Relaxed structures: C30H12O4

In C30H12O4, every O atom was replaced by S or Se. Each began in the structure of C30H12O4, and the atoms and the lattice relaxed within its symmetry.

C30H12S4 (P-1), relaxed in r2SCAN+D3(BJ) (VASP):
{"group": "P-1", "cell": {"a": 9.204, "b": 10.208, "c": 13.08, "alpha": 68.58, "beta": 86.62, "gamma": 64.72}, "sites": [["C", "2i", 0.0242, 0.4594, 0.617], ["C", "2i", 0.0259, 0.9651, 0.6184], ["C", "2i", 0.0382, 0.4265, 0.7325], ["C", "2i", 0.0526, 0.9359, 0.7322], ["C", "2i", 0.0569, 0.1001, 0.1907], ["C", "2i", 0.0605, 0.6339, 0.1997], ["C", "2i", 0.0801, 0.0788, 0.4242], ["C", "2i", 0.092, 0.5691, 0.4295], ["C", "2i", 0.1053, 0.0455, 0.5399], ["C", "2i", 0.1207, 0.5278, 0.5474], ["C", "2i", 0.1573, 0.4476, 0.7827], ["C", "2i", 0.1607, 0.1594, 0.3527], ["C", "2i", 0.168, 0.6651, 0.2424], ["C", "2i", 0.171, 0.4179, 0.897], ["C", "2i", 0.1826, 0.6343, 0.3557], ["C", "2i", 0.1829, 0.9567, 0.7709], ["C", "2i", 0.2094, 0.0929, 0.5773], ["C", "2i", 0.2369, 0.5518, 0.5969], ["C", "2i", 0.2464, 0.8886, 0.8833], ["C", "2i", 0.2554, 0.2131, 0.3902], ["C", "2i", 0.2555, 0.0418, 0.6935], ["C", "2i", 0.2668, 0.4946, 0.7165], ["C", "2i", 0.278, 0.1807, 0.5003], ["C", "2i", 0.295, 0.4231, 0.9464], ["C", "2i", 0.3152, 0.647, 0.5316], ["C", "2i", 0.3669, 0.9138, 0.9182], ["C", "2i", 0.3773, 0.0679, 0.7317], ["C", "2i", 0.4018, 0.4832, 0.7719], ["C", "2i", 0.4155, 0.4493, 0.8837], ["C", "2i", 0.4302, 0.0077, 0.8424], ["H", "2i", 0.0471, 0.664, 0.1115], ["H", "2i", 0.0853, 0.3872, 0.9484], ["H", "2i", 0.1996, 0.8152, 0.943], ["H", "2i", 0.238, 0.719, 0.189], ["H", "2i", 0.3033, 0.3992, 0.0343], ["H", "2i", 0.3131, 0.2772, 0.3317], ["H", "2i", 0.3538, 0.2212, 0.5272], ["H", "2i", 0.4131, 0.8602, 0.0049], ["H", "2i", 0.4349, 0.1321, 0.6736], ["H", "2i", 0.4749, 0.9725, 0.1298], ["H", "2i", 0.4792, 0.5582, 0.0769], ["H", "2i", 0.496, 0.5025, 0.7255], ["S", "2i", 0.1011, 0.0614, 0.0763], ["S", "2i", 0.1677, 0.1851, 0.2162], ["S", "2i", 0.3114, 0.6942, 0.3925], ["S", "2i", 0.4097, 0.7327, 0.5695]]}
